Relaxed structures: CsKAgSb

In CsKAgSb, a fraction x of the Ag atoms was replaced by Au. Every composition used one cell of 8 atoms with 2 of these sites, and the atoms and the lattice relaxed.

CsKAgSb (P21/m), relaxed in rev-vdW-DF2 (CP2K):
{"group": "P2_1/m", "cell": {"a": 6.484, "b": 6.447, "c": 7.569, "beta": 106.43}, "sites": [["Ag", "2a", 0, 0, 0], ["Cs", "2e", 0.4409, 0.75, 0.8284], ["K", "2e", 0.1976, 0.25, 0.4904], ["Sb", "2e", 0.2233, 0.75, 0.2817]]}

Cs2K2AgAuSb2 (P-1), relaxed in PBEsol (our DFT code):
{"group": "P-1", "cell": {"a": 6.406, "b": 6.439, "c": 7.36, "alpha": 89.96, "beta": 72.41, "gamma": 89.52}, "sites": [["Ag", "1a", 0, 0, 0], ["Au", "1c", 0, 0.5, 0], ["Cs", "2i", 0.4489, 0.2549, 0.1642], ["K", "2i", 0.1914, 0.749, 0.5193], ["Sb", "2i", 0.2229, 0.2504, 0.7208]]}

Cs2K2AgAuSb2 (P-1), relaxed in rev-vdW-DF2 (CP2K):
{"group": "P-1", "cell": {"a": 6.432, "b": 6.562, "c": 7.49, "alpha": 90.02, "beta": 107.68, "gamma": 90.56}, "sites": [["Ag", "1a", 0, 0, 0], ["Au", "1c", 0, 0.5, 0], ["Cs", "2i", 0.4456, 0.7448, 0.837], ["K", "2i", 0.1922, 0.2512, 0.4783], ["Sb", "2i", 0.2209, 0.7492, 0.2837]]}

CsKAuSb (P21/m), relaxed in PBEsol (our DFT code):
{"group": "P2_1/m", "cell": {"a": 6.34, "b": 6.674, "c": 7.272, "beta": 109.45}, "sites": [["Au", "2a", 0, 0, 0], ["Cs", "2e", 0.4573, 0.75, 0.8493], ["K", "2e", 0.1867, 0.25, 0.4659], ["Sb", "2e", 0.2159, 0.75, 0.2823]]}

CsKAuSb (P21/m), relaxed in rev-vdW-DF2 (CP2K):
{"group": "P2_1/m", "cell": {"a": 6.365, "b": 6.844, "c": 7.378, "beta": 109.97}, "sites": [["Au", "2a", 0, 0, 0], ["Cs", "2e", 0.4541, 0.75, 0.8536], ["K", "2e", 0.1885, 0.25, 0.4606], ["Sb", "2e", 0.2102, 0.75, 0.2874]]}
